Crystal record: RuNiGe2Si2 (R-3m)

The starting structure is that of CoNiSi4 (R-3m), with Co replaced by Ru and half of the Si replaced by Ge in one ordered arrangement.

Method
VASP relaxed the cell in r2SCAN, with PBE PAW potentials (Si, Ni, Ge_d, Ru_pv), a 500 eV cutoff, Gaussian smearing of 0.1 eV. That geometry also served for the hybrid HSE06 (VASP) and RPA@r2SCAN (VASP). A copy was also relaxed with PBEsol (VASP).

Computing times, on virtual CPUs of a shared Intel Xeon server
Method | k-points | One run
r2SCAN (VASP) | 10×10×10 | not given
r2SCAN (GPAW) | 10×10×10 | 8 min on 8 CPUs
PBEsol (VASP) | 10×10×10 | not given
MVS (VASP) | 10×10×10 | not given
r2SCAN+rVV10 (VASP) | 10×10×10 | not given
HSE06 (VASP) | 8×8×8 | not given
RPA@r2SCAN (VASP) | n/a | not given
PBEsol+DMFT (w2dynamics) | 10×10×10 | not given
One run is the wall time to compute the 6-atom cell from scratch, at fixed geometry with those k-points, plus any analysis of its bands, orbitals and charges, which differs between methods. HSE06 (VASP) takes its exact exchange from every second k-point along each axis. The RPA's time for a cell covers about twenty starts of its program, on the primitive cell and several k-meshes, which count as one run. DMFT's k-points and times are for primitive cells, which can have fewer atoms, and one run covers its bands and all the iterations of its loop.

A machine-learned potential finds that this structure, once disturbed, distorts and gains at least 20 meV per atom. The properties listed below are for a state with no moment on Ni. The RPA's numerical error is about 5 meV per atom in a crystal with a clear gap and 15 in one without, or at times three times that, so it doesn't resolve smaller differences. Its formation energies count from magnetic elements whose own energies can be 0.1 to 0.2 eV per atom off. HSE06 tends to make a metal's bands too wide and its moments too large, so a GGA is often nearer to measurement. The density of states is a broadened average over interpolated bands, and can be 20% or more from the value at the Fermi level itself.

Structure
{"space_group": "R-3m (No. 166, hexagonal axes)", "abc_angstrom": [3.935, 3.935, 20.061], "angles": [90, 90, 120], "sites": [["Si", "6c", 0, 0, 0.127], ["Ni", "3b", 0, 0, 0.5], ["Ge", "6c", 0, 0, 0.3825], ["Ru", "3a", 0, 0, 0]]}

Stability
At 0 K, the machine-learned potential SevenNet-l3i5 finds no imaginary vibration in a supercell of 48 atoms.

Properties
Method | Formation energy (eV/atom) | Volume per atom (Å³) | Density of states at E_F (states/eV per atom)
r2SCAN | −0.153 | 14.94 | 0.37
HSE06 | n/a | n/a | 0.29
PBEsol | −0.237 | 14.89 | 0.39
RPA@r2SCAN | −0.089 | n/a | n/a

It has no band gap in r2SCAN. It has none in HSE06 either. Dynamical mean-field theory (PBEsol+DMFT in w2dynamics; U = 8.5 eV and J = 0.93 eV on Ni d; U = 4.7 eV and J = 0.62 eV on Ru d) describes the paramagnet at 600 K. Such results depend on U and J. The paramagnet is a Fermi liquid. It has a mass enhancement of 1.1 and no large unscreened d moment.